Relaxed structures: EuSrTi2O6

In EuSrTi2O6, every Sr atom was replaced by Ca, Ba or Pb. Each began in the structure of EuSrTi2O6, and the atoms and the lattice relaxed within its symmetry.

EuBaTi2O6 (P4/mmm), spin-polarized, relaxed in PBEsol (VASP):
{"group": "P4/mmm", "cell": {"a": 3.933, "c": 7.849}, "sites": [["Ba", "1b", 0, 0, 0.5], ["Eu", "1a", 0, 0, 0], ["O", "1c", 0.5, 0.5, 0], ["O", "1d", 0.5, 0.5, 0.5], ["O", "4i", 0, 0.5, 0.236], ["Ti", "2h", 0.5, 0.5, 0.2442]]}

EuCaTi2O6 (P4/mmm), held on the lattice of EuSrTi2O6, spin-polarized, relaxed in PBEsol (VASP):
{"group": "P4/mmm", "cell": {"a": 3.887, "c": 7.773}, "sites": [["Ca", "1b", 0, 0, 0.5], ["Eu", "1a", 0, 0, 0], ["O", "1c", 0.5, 0.5, 0], ["O", "1d", 0.5, 0.5, 0.5], ["O", "4i", 0, 0.5, 0.2493], ["Ti", "2h", 0.5, 0.5, 0.2519]]}
